Crystal record: Sc2SbS (R3m)

Sc2SbS was modelled from Sc2SbTe (R3m) by replacing Te by S.

Structure relaxed by r2SCAN in our DFT code. Relaxed separately: PBEsol (our DFT code).

Computing times, on virtual CPUs of a shared AMD EPYC server
Method | k-points | One run
r2SCAN (our DFT code) | 10×10×10 | 52 s on 1 CPU
PBEsol (our DFT code) | 10×10×10 | 32 s on 1 CPU
rSCAN (GPAW) | 10×10×10 | not given
mBEEF (VASP) | 10×10×10 | not given
HSE06 (our DFT code) | 8×8×8 | 65 s on 4 CPUs
HISS (our DFT code) | 8×8×8 | 52 s on 4 CPUs
One run is the wall time to compute the 4-atom cell from scratch, at fixed geometry with those k-points, plus any analysis of its bands, orbitals and charges, which differs between methods.

The formation energy's elemental references include the S8 molecule. The plasma energy is the unscreened one, from the bands' slopes on the Fermi surface, which was sampled on a fine grid of its own, and not on the k-mesh. It is not the plasmon's energy, which is shifted by transitions between bands. Among metals that have been measured, Drude fits to optical data mostly come within 10% of such values for simple and noble metals. They are up to about 40% lower for transition metals and their compounds, and lower still for strongly correlated ones. The mean over directions is a root mean square, and can be far from the value in any one direction: here the values in the basal plane and along c differ by a factor of up to 1.7. The resistivity is only the part that phonons cause in a perfect, ordered crystal, by the Boltzmann equation with harmonic phonons and no thermal expansion. In tests, half of 74 compounds measured 1.1 to 2 times r2SCAN's value, or 1.2 to 2.1 times PBEsol's, in part from their defects. A quarter measured more, carbides often several times as much, and a few about a third less than was computed. With a mean free path under about 3 nm a real metal's resistivity begins to saturate. That is left out, and may be why PBEsol puts titanium's and vanadium's about 25% high. Vanadium's is 60% high in r2SCAN, which makes its coupling too strong. The mean over directions is the inverse of the mean conductivity, and is near a polycrystal's value.

The crystal is trigonal (R3m). Its primitive cell in JSON:
{"lattice_angstrom": [[3.8299, 0.0, 0.0], [-1.9149, -3.3168, 0.0], [0.0, 2.2112, -6.9096]], "species": ["Sc", "Sc", "Sb", "S"], "fractional": [[0.0088, 0.0176, 0.0264], [0.1671, 0.3343, 0.5014], [0.5869, 0.1738, 0.7608], [0.757, 0.5141, 0.2711]]}

At 0 K, r2SCAN finds no imaginary vibration in a supercell of 256 atoms.

Method | Formation energy (eV/atom) | Volume per atom (Å³) | Resistivity from phonons at 300 K (mean over directions), in μΩ cm | Drude plasma energy (mean over directions), in eV
r2SCAN | −1.430 | 21.94 | 91.4 | 2.86
PBEsol | −1.309 | 21.08 | 78.6 | 2.83

It has no band gap in r2SCAN, and the states at the Fermi level are mainly Sc d. It has none in HSE06 or HISS either.